Relaxed structures: HfCrPt6

In HfCrPt6, every Pt atom was replaced by Pd, Ir or Au. Each began in the structure of HfCrPt6, and the atoms and the lattice relaxed within its symmetry.

HfCrPt6 (P4/mmm), spin-polarized, relaxed in r2SCAN-L (VASP):
{"group": "P4/mmm", "cell": {"a": 3.982, "c": 7.967}, "sites": [["Cr", "1b", 0, 0, 0.5], ["Hf", "1a", 0, 0, 0], ["Pt", "1c", 0.5, 0.5, 0], ["Pt", "1d", 0.5, 0.5, 0.5], ["Pt", "4i", 0, 0.5, 0.2524]]}

HfCrPd6 (P4/mmm), spin-polarized, relaxed in r2SCAN (VASP):
{"group": "P4/mmm", "cell": {"a": 3.955, "c": 7.854}, "sites": [["Cr", "1b", 0, 0, 0.5], ["Hf", "1a", 0, 0, 0], ["Pd", "1c", 0.5, 0.5, 0], ["Pd", "1d", 0.5, 0.5, 0.5], ["Pd", "4i", 0, 0.5, 0.2502]]}

HfCrPd6 (P4/mmm), spin-polarized, relaxed in r2SCAN-L (VASP):
{"group": "P4/mmm", "cell": {"a": 3.975, "c": 7.889}, "sites": [["Cr", "1b", 0, 0, 0.5], ["Hf", "1a", 0, 0, 0], ["Pd", "1c", 0.5, 0.5, 0], ["Pd", "1d", 0.5, 0.5, 0.5], ["Pd", "4i", 0, 0.5, 0.2509]]}

HfCrIr6 (P4/mmm), spin-polarized, relaxed in PBEsol (VASP):
{"group": "P4/mmm", "cell": {"a": 3.845, "c": 7.723}, "sites": [["Cr", "1b", 0, 0, 0.5], ["Hf", "1a", 0, 0, 0], ["Ir", "1c", 0.5, 0.5, 0], ["Ir", "1d", 0.5, 0.5, 0.5], ["Ir", "4i", 0, 0.5, 0.2632]]}

HfCrIr6 (P4/mmm), spin-polarized, relaxed in r2SCAN (VASP):
{"group": "P4/mmm", "cell": {"a": 3.876, "c": 7.769}, "sites": [["Cr", "1b", 0, 0, 0.5], ["Hf", "1a", 0, 0, 0], ["Ir", "1c", 0.5, 0.5, 0], ["Ir", "1d", 0.5, 0.5, 0.5], ["Ir", "4i", 0, 0.5, 0.2612]]}

HfCrIr6 (P4/mmm), spin-polarized, relaxed in r2SCAN-L (VASP):
{"group": "P4/mmm", "cell": {"a": 3.889, "c": 7.806}, "sites": [["Cr", "1b", 0, 0, 0.5], ["Hf", "1a", 0, 0, 0], ["Ir", "1c", 0.5, 0.5, 0], ["Ir", "1d", 0.5, 0.5, 0.5], ["Ir", "4i", 0, 0.5, 0.2623]]}

HfCrAu6 (P4/mmm), spin-polarized, not the ground state, relaxed in r2SCAN (VASP):
{"group": "P4/mmm", "cell": {"a": 4.163, "c": 8.223}, "sites": [["Au", "1c", 0.5, 0.5, 0], ["Au", "1d", 0.5, 0.5, 0.5], ["Au", "4i", 0, 0.5, 0.2485], ["Cr", "1b", 0, 0, 0.5], ["Hf", "1a", 0, 0, 0]]}

HfCrAu6 (P4/mmm), spin-polarized, not the ground state, relaxed in r2SCAN-L (VASP):
{"group": "P4/mmm", "cell": {"a": 4.192, "c": 8.3}, "sites": [["Au", "1c", 0.5, 0.5, 0], ["Au", "1d", 0.5, 0.5, 0.5], ["Au", "4i", 0, 0.5, 0.2483], ["Cr", "1b", 0, 0, 0.5], ["Hf", "1a", 0, 0, 0]]}

HfCrIr6 (P4/mmm), held on the lattice of HfCrPt6, spin-polarized, relaxed in PBEsol (VASP):
{"group": "P4/mmm", "cell": {"a": 3.926, "c": 7.852}, "sites": [["Cr", "1b", 0, 0, 0.5], ["Hf", "1a", 0, 0, 0], ["Ir", "1c", 0.5, 0.5, 0], ["Ir", "1d", 0.5, 0.5, 0.5], ["Ir", "4i", 0, 0.5, 0.2639]]}

HfCrIr6 (P4/mmm), held on the lattice of HfCrPt6, spin-polarized, relaxed in r2SCAN (VASP):
{"group": "P4/mmm", "cell": {"a": 3.957, "c": 7.921}, "sites": [["Cr", "1b", 0, 0, 0.5], ["Hf", "1a", 0, 0, 0], ["Ir", "1c", 0.5, 0.5, 0], ["Ir", "1d", 0.5, 0.5, 0.5], ["Ir", "4i", 0, 0.5, 0.261]]}

HfCrIr6 (P4/mmm), held on the lattice of HfCrPt6, spin-polarized, relaxed in r2SCAN-L (VASP):
{"group": "P4/mmm", "cell": {"a": 3.982, "c": 7.967}, "sites": [["Cr", "1b", 0, 0, 0.5], ["Hf", "1a", 0, 0, 0], ["Ir", "1c", 0.5, 0.5, 0], ["Ir", "1d", 0.5, 0.5, 0.5], ["Ir", "4i", 0, 0.5, 0.2623]]}
